BaSrIrNiO6 (F-43m)

This crystal was derived from Ba2IrNiO6 (Fm-3m) by replacing 50% of the Ba by Sr in an ordered pattern.

Method
HSE06: hybrid DFT (our DFT code), gave the structure
r2SCAN: meta-GGA DFT (our DFT code), relaxed for itself
rev-vdW-DF2+SOC: plane-wave DFT (VASP), at the HSE06 geometry
MACE-MPA-0: machine-learned potential, relaxed for itself

Computing times, on virtual CPUs of a shared AMD EPYC server
Method | k-points | One run
HSE06 (our DFT code) | 7×7×7 | 54 s on 8 CPUs
r2SCAN (our DFT code) | 7×7×7 | 1.7 min on 1 CPU
rev-vdW-DF2+SOC (VASP) | 7×7×7 | not given
rMGGAC (VASP) | 7×7×7 | not given
TPSS (VASP) | 7×7×7 | not given
MACE-MPA-0 | n/a | under 1 s on 1 CPU
One run is the wall time to compute the 10-atom cell from scratch, at fixed geometry with those k-points, plus any analysis of its bands, orbitals and charges, which differs between methods.

Bulk BaSrIrNiO6 was computed with parallel spins. At its relaxed geometry under PBEsol, one antiparallel start ends about 35 meV per magnetic atom higher, and no other order was tried.

Structure
data_BaSrIrNiO6
_symmetry_space_group_name_H-M 'F-43m'
_symmetry_Int_Tables_number 216
_cell_length_a 7.948
_cell_length_b 7.948
_cell_length_c 7.948
_cell_angle_alpha 90
_cell_angle_beta 90
_cell_angle_gamma 90
loop_
_atom_site_label
_atom_site_fract_x
_atom_site_fract_y
_atom_site_fract_z
O1 0 0 0.259
Ni1 0 0 0
Sr1 0.25 0.25 0.75
Ba1 0.25 0.25 0.25
Ir1 0 0 0.5

Ni has 6 O at 2.06 Å; Ir has 6 O at 1.92 Å.

Stability
At 0 K, HSE06 finds it unstable, with imaginary vibration at the zone centre (down to 39i cm⁻¹), though r2SCAN finds no imaginary vibration at the zone centre.

Properties
Band gap (eV): HSE06 gives 1.72, r2SCAN gives 0.69, rev-vdW-DF2+SOC gives 0.00
Formation energy (eV/atom): HSE06 gives −1.782, r2SCAN gives −1.914
Spin moment per atom (μB): HSE06 gives 0.50, r2SCAN gives 0.50, rev-vdW-DF2+SOC gives 0.44
Volume per atom (Å³): HSE06 gives 12.55, r2SCAN gives 12.53, MACE-MPA-0 gives 13.17
Bulk modulus (GPa): MACE-MPA-0 gives 129
Shear modulus (GPa): MACE-MPA-0 gives 61